Relaxed structures: Ta3N5

In Ta3N5, a fraction x of the Ta atoms was replaced by Nb. Every composition used one cell of 16 atoms with 6 of these sites, and the atoms and the lattice relaxed.

Ta3N5 (Cmcm), relaxed in PBE0+SOC:
{"group": "Cmcm", "cell": {"a": 3.866, "b": 10.242, "c": 10.271}, "sites": [["N", "4c", 0, 0.2371, 0.25], ["N", "8f", 0, 0.0469, 0.6185], ["N", "8f", 0, 0.3072, 0.5742], ["Ta", "4c", 0, 0.1964, 0.75], ["Ta", "8f", 0, 0.1336, 0.0598]]}

Ta5NbN10 (Amm2), relaxed in PBEsol:
{"group": "Amm2", "cell": {"a": 10.235, "b": 3.877, "c": 10.217}, "sites": [["N", "2a", 0, 0, 0.2356], ["N", "2b", 0.5, 0, 0.7664], ["N", "4c", 0.13, 0, 0.9527], ["N", "4c", 0.1769, 0, 0.691], ["N", "4c", 0.3225, 0, 0.3086], ["N", "4c", 0.3701, 0, 0.047], ["Nb", "2b", 0.5, 0, 0.1995], ["Ta", "2a", 0, 0, 0.801], ["Ta", "4c", 0.1909, 0, 0.1334], ["Ta", "4c", 0.3095, 0, 0.8661]]}

Ta5NbN10 (Amm2), relaxed in HSE06:
{"group": "Amm2", "cell": {"a": 10.265, "b": 3.866, "c": 10.244}, "sites": [["N", "2a", 0, 0, 0.2368], ["N", "2b", 0.5, 0, 0.7646], ["N", "4c", 0.1315, 0, 0.9529], ["N", "4c", 0.1762, 0, 0.6925], ["N", "4c", 0.3237, 0, 0.3071], ["N", "4c", 0.369, 0, 0.0469], ["Nb", "2b", 0.5, 0, 0.197], ["Ta", "2a", 0, 0, 0.8034], ["Ta", "4c", 0.1906, 0, 0.1335], ["Ta", "4c", 0.31, 0, 0.8662]]}

TaNb2N5 (Cmc21), relaxed in r2SCAN:
{"group": "Cmc2_1", "cell": {"a": 3.867, "b": 10.29, "c": 10.311}, "sites": [["N", "4a", 0, 0.0467, 0.6187], ["N", "4a", 0, 0.0472, 0.8807], ["N", "4a", 0, 0.2351, 0.2514], ["N", "4a", 0, 0.3065, 0.5734], ["N", "4a", 0, 0.3094, 0.9257], ["Nb", "4a", 0, 0.1311, 0.0594], ["Nb", "4a", 0, 0.1994, 0.7506], ["Ta", "4a", 0, 0.1332, 0.44]]}

TaNb2N5 (Cmc21), relaxed in r2SCAN+SOC:
{"group": "Cmc2_1", "cell": {"a": 3.866, "b": 10.288, "c": 10.309}, "sites": [["N", "4a", 0, 0.0467, 0.6186], ["N", "4a", 0, 0.0472, 0.8807], ["N", "4a", 0, 0.235, 0.2515], ["N", "4a", 0, 0.3065, 0.5733], ["N", "4a", 0, 0.3095, 0.9258], ["Nb", "4a", 0, 0.1312, 0.0594], ["Nb", "4a", 0, 0.1993, 0.7506], ["Ta", "4a", 0, 0.1332, 0.4401]]}

TaNb2N5 (Cmc21), relaxed in PBE0+SOC:
{"group": "Cmc2_1", "cell": {"a": 3.856, "b": 10.249, "c": 10.26}, "sites": [["N", "4a", 0, 0.0463, 0.6189], ["N", "4a", 0, 0.0475, 0.8812], ["N", "4a", 0, 0.2357, 0.2513], ["N", "4a", 0, 0.3062, 0.5737], ["N", "4a", 0, 0.3085, 0.9253], ["Nb", "4a", 0, 0.1309, 0.059], ["Nb", "4a", 0, 0.1995, 0.7505], ["Ta", "4a", 0, 0.1337, 0.4401]]}

TaNb2N5 (Cmc21), relaxed in HSE06:
{"group": "Cmc2_1", "cell": {"a": 3.857, "b": 10.248, "c": 10.259}, "sites": [["N", "4a", 0, 0.0463, 0.6189], ["N", "4a", 0, 0.0475, 0.8812], ["N", "4a", 0, 0.2357, 0.2512], ["N", "4a", 0, 0.3063, 0.5737], ["N", "4a", 0, 0.3085, 0.9253], ["Nb", "4a", 0, 0.1311, 0.059], ["Nb", "4a", 0, 0.1995, 0.7505], ["Ta", "4a", 0, 0.1337, 0.4402]]}

TaNb5N10 (Cm), relaxed in r2SCAN:
{"group": "Cm", "cell": {"a": 10.3, "b": 3.865, "c": 10.316, "beta": 90.05}, "sites": [["N", "2a", 0.0468, 0, 0.3809], ["N", "2a", 0.0469, 0, 0.1188], ["N", "2a", 0.1906, 0.5, 0.9257], ["N", "2a", 0.1922, 0.5, 0.5752], ["N", "2a", 0.2351, 0, 0.752], ["N", "2a", 0.2638, 0.5, 0.2494], ["N", "2a", 0.3067, 0, 0.073], ["N", "2a", 0.3081, 0, 0.4252], ["N", "2a", 0.4528, 0.5, 0.8808], ["N", "2a", 0.4534, 0.5, 0.6189], ["Nb", "2a", 0.1315, 0, 0.5596], ["Nb", "2a", 0.2006, 0, 0.2497], ["Nb", "2a", 0.3001, 0.5, 0.7509], ["Nb", "2a", 0.3689, 0.5, 0.4404], ["Nb", "2a", 0.3692, 0.5, 0.0595], ["Ta", "2a", 0.1331, 0, 0.94]]}

TaNb5N10 (Cm), relaxed in HSE06:
{"group": "Cm", "cell": {"a": 10.251, "b": 3.852, "c": 10.262, "beta": 90.08}, "sites": [["N", "2a", 0.0466, 0, 0.3813], ["N", "2a", 0.0466, 0, 0.119], ["N", "2a", 0.1916, 0.5, 0.9252], ["N", "2a", 0.1926, 0.5, 0.5751], ["N", "2a", 0.2355, 0, 0.7515], ["N", "2a", 0.2635, 0.5, 0.2497], ["N", "2a", 0.3064, 0, 0.0737], ["N", "2a", 0.3076, 0, 0.4251], ["N", "2a", 0.4524, 0.5, 0.8812], ["N", "2a", 0.4536, 0.5, 0.6186], ["Nb", "2a", 0.1315, 0, 0.5591], ["Nb", "2a", 0.2008, 0, 0.2499], ["Nb", "2a", 0.3, 0.5, 0.7506], ["Nb", "2a", 0.3686, 0.5, 0.4407], ["Nb", "2a", 0.3693, 0.5, 0.0592], ["Ta", "2a", 0.1335, 0, 0.9402]]}

Nb3N5 (Cmcm), relaxed in r2SCAN:
{"group": "Cmcm", "cell": {"a": 3.863, "b": 10.31, "c": 10.321}, "sites": [["N", "4c", 0, 0.2362, 0.25], ["N", "8f", 0, 0.0468, 0.619], ["N", "8f", 0, 0.308, 0.5748], ["Nb", "4c", 0, 0.2011, 0.75], ["Nb", "8f", 0, 0.131, 0.0596]]}

Nb3N5 (Cmcm), relaxed in r2SCAN+SOC:
{"group": "Cmcm", "cell": {"a": 3.863, "b": 10.31, "c": 10.321}, "sites": [["N", "4c", 0, 0.2362, 0.25], ["N", "8f", 0, 0.0468, 0.619], ["N", "8f", 0, 0.308, 0.5748], ["Nb", "4c", 0, 0.2011, 0.75], ["Nb", "8f", 0, 0.1311, 0.0596]]}

Nb3N5 (Cmcm), relaxed in PBE0+SOC:
{"group": "Cmcm", "cell": {"a": 3.847, "b": 10.256, "c": 10.265}, "sites": [["N", "4c", 0, 0.2364, 0.25], ["N", "8f", 0, 0.0466, 0.6186], ["N", "8f", 0, 0.3076, 0.5751], ["Nb", "4c", 0, 0.2014, 0.75], ["Nb", "8f", 0, 0.1311, 0.0594]]}

Nb3N5 (Cmcm), relaxed in HSE06:
{"group": "Cmcm", "cell": {"a": 3.848, "b": 10.254, "c": 10.264}, "sites": [["N", "4c", 0, 0.2363, 0.25], ["N", "8f", 0, 0.0466, 0.6187], ["N", "8f", 0, 0.3076, 0.575], ["Nb", "4c", 0, 0.2014, 0.75], ["Nb", "8f", 0, 0.1312, 0.0593]]}
